Relaxed structures: Mn2FeNi

In Mn2FeNi, every Ni atom was replaced by Co or Pt. Each began in the structure of Mn2FeNi, and the atoms and the lattice relaxed within its symmetry.

Mn2FeNi (P4/mmm), spin-polarized, relaxed in PBE+rVV10L (VASP):
{"group": "P4/mmm", "cell": {"a": 2.863, "c": 11.377}, "sites": [["Fe", "2h", 0.5, 0.5, 0.1228], ["Mn", "1a", 0, 0, 0], ["Mn", "1b", 0, 0, 0.5], ["Mn", "2g", 0, 0, 0.2421], ["Ni", "2h", 0.5, 0.5, 0.3714]]}

Mn2FeCo (P4/mmm), spin-polarized, relaxed in PBE (GPAW) (doubtful):
{"group": "P4/mmm", "cell": {"a": 2.837, "c": 11.367}, "sites": [["Co", "2h", 0.5, 0.5, 0.3736], ["Fe", "2h", 0.5, 0.5, 0.1249], ["Mn", "1a", 0, 0, 0], ["Mn", "1b", 0, 0, 0.5], ["Mn", "2g", 0, 0, 0.2472]]}

Mn2FeCo (P4/mmm), spin-polarized, relaxed in PBE+rVV10L (VASP):
{"group": "P4/mmm", "cell": {"a": 2.82, "c": 11.293}, "sites": [["Co", "2h", 0.5, 0.5, 0.3734], ["Fe", "2h", 0.5, 0.5, 0.1249], ["Mn", "1a", 0, 0, 0], ["Mn", "1b", 0, 0, 0.5], ["Mn", "2g", 0, 0, 0.247]]}

Mn2FePt (P4/mmm), spin-polarized, relaxed in PBE+rVV10L (VASP):
{"group": "P4/mmm", "cell": {"a": 2.832, "c": 12.794}, "sites": [["Fe", "2h", 0.5, 0.5, 0.1102], ["Mn", "1a", 0, 0, 0], ["Mn", "1b", 0, 0, 0.5], ["Mn", "2g", 0, 0, 0.2186], ["Pt", "2h", 0.5, 0.5, 0.3541]]}

Mn2FePt (P4/mmm), held on the lattice of Mn2FeNi, spin-polarized, relaxed in PBE (GPAW):
{"group": "P4/mmm", "cell": {"a": 2.88, "c": 11.436}, "sites": [["Fe", "2h", 0.5, 0.5, 0.1135], ["Mn", "1a", 0, 0, 0], ["Mn", "1b", 0, 0, 0.5], ["Mn", "2g", 0, 0, 0.2211], ["Pt", "2h", 0.5, 0.5, 0.3593]]}

Mn2FePt (P4/mmm), held on the lattice of Mn2FeNi, spin-polarized, relaxed in PBE+rVV10L (VASP):
{"group": "P4/mmm", "cell": {"a": 2.863, "c": 11.375}, "sites": [["Fe", "2h", 0.5, 0.5, 0.1132], ["Mn", "1a", 0, 0, 0], ["Mn", "1b", 0, 0, 0.5], ["Mn", "2g", 0, 0, 0.2207], ["Pt", "2h", 0.5, 0.5, 0.359]]}
